Crystal record: Ga8PN7 (Fm-3m)

This crystal was built from GaN (P63mc) by relaxing it anew from the rocksalt structure, then replacing 12.5% of the N by P in an ordered pattern.

VASP relaxed the cell in PBE, with PBE PAW potentials (N, P, Ga_d), a 520 eV cutoff, Gaussian smearing of 0.1 eV. A copy was also relaxed with the machine-learned potential MACE-MPA-0.

Computing times, on virtual CPUs of a shared server
Method | k-points | One run
PBE (VASP) | 6×6×6 | 4.2 min on 1 CPU
MACE-MPA-0 | n/a | under 1 s on 1 CPU
One run is the wall time to compute the 16-atom cell from scratch, at fixed geometry with those k-points, plus any analysis of its bands, orbitals and charges, which differs between methods.

A machine-learned potential finds that this structure, once disturbed, distorts and gains at least 253 meV per atom. The formation energy's elemental references include orthorhombic P.

Property | Method and value
Formation energy (eV/atom) | PBE gives 0.188, MACE-MPA-0 gives 0.104
Volume per atom (Å³) | PBE gives 10.75, MACE-MPA-0 gives 10.69
Bulk modulus (GPa) | MACE-MPA-0 gives 176

It has no band gap in PBE.

At 0 K, MACE-MPA-0 finds it unstable, with imaginary vibration at the zone centre (down to 140i cm⁻¹). In PBE it is unstable against its elements.

The crystal is cubic, Fm-3m (No. 225), with a = 8.829 Å. Its sites are Ga 8c (1/4, 1/4, 1/4), 24e (0, 0, 0.239); P 4b (0, 0, 1/2); N 24d (0, 1/4, 1/4), 4a (0, 0, 0).